Relaxed structures: YRu

In YRu, every Ru atom was replaced by Rh, Os or Ir. Each began in the structure of YRu, and the atoms and the lattice relaxed within its symmetry.

YRu (P63/mmc), relaxed in optPBE-vdW (VASP):
{"group": "P6_3/mmc", "cell": {"a": 4.7, "c": 4.858}, "sites": [["Ru", "2a", 0, 0, 0], ["Y", "2c", "1/3", "2/3", 0.25]]}

YRu (P63/mmc), relaxed in optB88-vdW (VASP):
{"group": "P6_3/mmc", "cell": {"a": 4.683, "c": 4.821}, "sites": [["Ru", "2a", 0, 0, 0], ["Y", "2c", "1/3", "2/3", 0.25]]}

YRu (P63/mmc), relaxed in r2SCAN+D3(BJ) (our DFT code):
{"group": "P6_3/mmc", "cell": {"a": 4.681, "c": 4.772}, "sites": [["Ru", "2a", 0, 0, 0], ["Y", "2c", "1/3", "2/3", 0.25]]}

YRu (P63/mmc), relaxed in HSE03 (our DFT code):
{"group": "P6_3/mmc", "cell": {"a": 4.718, "c": 4.734}, "sites": [["Ru", "2a", 0, 0, 0], ["Y", "2c", "1/3", "2/3", 0.25]]}

YRu (P63/mmc), relaxed in LDA (SIESTA):
{"group": "P6_3/mmc", "cell": {"a": 4.592, "c": 4.773}, "sites": [["Ru", "2a", 0, 0, 0], ["Y", "2c", "1/3", "2/3", 0.25]]}

YOs (P63/mmc), relaxed in PBEsol (our DFT code):
{"group": "P6_3/mmc", "cell": {"a": 4.685, "c": 4.814}, "sites": [["Os", "2a", 0, 0, 0], ["Y", "2c", "1/3", "2/3", 0.25]]}

YOs (P63/mmc), relaxed in optB88-vdW (VASP):
{"group": "P6_3/mmc", "cell": {"a": 4.719, "c": 4.878}, "sites": [["Os", "2a", 0, 0, 0], ["Y", "2c", "1/3", "2/3", 0.25]]}

YOs (P63/mmc), relaxed in r2SCAN+D3(BJ) (our DFT code):
{"group": "P6_3/mmc", "cell": {"a": 4.72, "c": 4.809}, "sites": [["Os", "2a", 0, 0, 0], ["Y", "2c", "1/3", "2/3", 0.25]]}

YOs (P63/mmc), relaxed in HSE06 (our DFT code):
{"group": "P6_3/mmc", "cell": {"a": 4.742, "c": 4.794}, "sites": [["Os", "2a", 0, 0, 0], ["Y", "2c", "1/3", "2/3", 0.25]]}

YOs (P63/mmc), relaxed in HSE03 (our DFT code):
{"group": "P6_3/mmc", "cell": {"a": 4.74, "c": 4.803}, "sites": [["Os", "2a", 0, 0, 0], ["Y", "2c", "1/3", "2/3", 0.25]]}

YOs (P63/mmc), relaxed in LDA (SIESTA):
{"group": "P6_3/mmc", "cell": {"a": 4.63, "c": 4.802}, "sites": [["Os", "2a", 0, 0, 0], ["Y", "2c", "1/3", "2/3", 0.25]]}

YIr (P63/mmc), relaxed in optB88-vdW (VASP):
{"group": "P6_3/mmc", "cell": {"a": 4.382, "c": 5.5}, "sites": [["Ir", "2a", 0, 0, 0], ["Y", "2c", "1/3", "2/3", 0.25]]}

YIr (P63/mmc), relaxed in r2SCAN+D3(BJ) (our DFT code):
{"group": "P6_3/mmc", "cell": {"a": 4.42, "c": 5.314}, "sites": [["Ir", "2a", 0, 0, 0], ["Y", "2c", "1/3", "2/3", 0.25]]}

YIr (P63/mmc), relaxed in HSE06 (our DFT code) (doubtful: it relaxed to a cell whose proportions differ from the given one's by over 8%):
{"group": "P6_3/mmc", "cell": {"a": 4.304, "c": 5.582}, "sites": [["Ir", "2a", 0, 0, 0], ["Y", "2c", "1/3", "2/3", 0.25]]}

YIr (P63/mmc), relaxed in HSE03 (our DFT code) (doubtful: it relaxed to a cell whose proportions differ from the given one's by over 8%):
{"group": "P6_3/mmc", "cell": {"a": 4.312, "c": 5.572}, "sites": [["Ir", "2a", 0, 0, 0], ["Y", "2c", "1/3", "2/3", 0.25]]}

YIr (P63/mmc), relaxed in LDA (SIESTA):
{"group": "P6_3/mmc", "cell": {"a": 4.305, "c": 5.331}, "sites": [["Ir", "2a", 0, 0, 0], ["Y", "2c", "1/3", "2/3", 0.25]]}
